Hg2SSe (I-42d)

This crystal was modelled from Cd2SSe (I-42d) by replacing Cd by Hg.

How was it computed?
The geometry is from r2SCAN (500 eV cutoff) under symmetry constraints. Values from PBEsol follow a separate relaxation.

Computing times, on virtual CPUs of a shared AMD EPYC server
Method | k-points | One run
r2SCAN | 6×6×6 | 95 s on 1 CPU
PBEsol | 6×6×6 | 53 s on 1 CPU
r2SCAN+D4 | 6×6×6 | 59 s on 1 CPU
HSEsol | 4×4×4 | 2 min on 2 CPUs
One run is the wall time to compute the 8-atom cell from scratch, at fixed geometry with those k-points, plus any analysis of its bands, orbitals and charges, which differs between methods.

The formation energy's elemental references include the S8 molecule. For the thermal conductivity, force constants were fitted to randomly displaced supercells, with k-meshes of their own, for the phonons' Boltzmann equation with three-phonon, four-phonon and isotope scattering. The crystal is perfect, ordered and at its 0 K volume, and conduction and scattering by electrons are left out. With PBEsol, half of about 90 measured crystals came within a fifth and nine in ten within a factor of 1.7, not counting the softest and most anharmonic, for which no value is given. Heat that tunnels between modes is added, by Wigner's formula. Where a gap was too narrow for Born charges, long-range dipole forces are left out, which in tests changed a value by up to about 10%. Where vibrations are sensitive to thermal motion, as here, PBEsol has typically come out a sixth too low. A random alloy can conduct several times less than an ordered one, and tens of times less if its masses differ widely.

What does the calculation predict?
Property | Method and value
Formation energy (eV/atom) | r2SCAN gives −0.240, PBEsol gives −0.203
Volume per atom (Å³) | r2SCAN gives 27.74, PBEsol gives 27.03
Mean lattice thermal conductivity at 300 K (W/(m K)) | PBEsol gives 1.0
Bulk modulus (GPa) | PBEsol gives 56

It has no band gap in r2SCAN.

What has been measured?
A sample of this composition has been made, with a cell that fits F-43m (Voronin et al., 2001).

What is known of its stability?
At 0 K, r2SCAN finds no imaginary vibration at the zone centre.

Where are the atoms?
data_Hg2SSe
_symmetry_space_group_name_H-M 'I-42d'
_symmetry_Int_Tables_number 122
_cell_length_a 6.057
_cell_length_b 6.057
_cell_length_c 12.096
_cell_angle_alpha 90
_cell_angle_beta 90
_cell_angle_gamma 90
loop_
_atom_site_label
_atom_site_fract_x
_atom_site_fract_y
_atom_site_fract_z
S1 0 0 0.5
Se1 0 0 0
Hg1 0.25 0.2354 0.375